Monoclinic MgZnCdHgS4 from first principles

This crystal was derived from MgHgS2 (Cm) by replacing 50% of the Hg by Cd in an ordered pattern, then making a 1 + 1 superlattice of Mg and Zn (100) planes (on the ordered crystal's own axes).

Structure relaxed by HSE06 in the program VASP. Relaxed separately: r2SCAN (VASP) and the machine-learned potential PET-OMat-S.

Computing times, on virtual CPUs of a shared Intel Xeon server
Method | k-points | One run
HSE06 (VASP) | 4×3×4 | not given
r2SCAN (VASP) | 7×4×7 | not given
MS2 (GPAW) | 7×4×7 | 9.4 min on 8 CPUs
TASK (GPAW) | 7×4×7 | 12 min on 4 CPUs
B3LYP (VASP) | 4×2×4 | not given
PET-OMat-S | n/a | under 1 s on 1 CPU
One run is the wall time to compute the 8-atom cell from scratch, at fixed geometry with those k-points, plus any analysis of its bands, orbitals and charges, which differs between methods. Semilocal runs correct the energies, forces and stresses of HSE06 (VASP) for a coarse k-mesh, and a single run's time leaves them out.

Spin-orbit coupling is left out of the properties listed below, though the crystal holds Hg. The formation energy's elemental references include the S8 molecule. The HSE06 k-mesh is coarse, which can put its gap about 0.05 eV off.

The crystal is monoclinic (Cm). Its primitive cell in JSON:
{"lattice_angstrom": [[0.0, -4.0397, 0.0], [-7.0044, 0.0, -0.0315], [1.1831, 2.0199, -6.6091]], "species": ["Zn", "Mg", "S", "S", "S", "S", "Cd", "Hg"], "fractional": [[0.999, 0.0054, 0.998], [0.7451, 0.2437, 0.4902], [0.93, 0.2937, 0.86], [0.6886, 0.5551, 0.3773], [0.4459, 0.8342, 0.8918], [0.1772, 0.073, 0.3543], [0.4968, 0.4984, 0.9936], [0.2526, 0.7625, 0.5053]]}

Band gap (eV): HSE06 gives 2.29, r2SCAN gives 1.69
Formation energy (eV/atom): HSE06 gives −0.851, r2SCAN gives −0.894, PET-OMat-S gives −0.740
Volume per atom (Å³): HSE06 gives 23.40, r2SCAN gives 23.25, PET-OMat-S gives 23.94
Bulk modulus (GPa): PET-OMat-S gives 56
Harmonic-mean electron mass (m_e): r2SCAN gives 0.187

In HSE06 the gap is direct; the valence edge is mainly S p; the conduction edge is mainly S s and Hg s.

At 0 K, PET-OMat-S finds no imaginary vibration in a supercell of 16 atoms.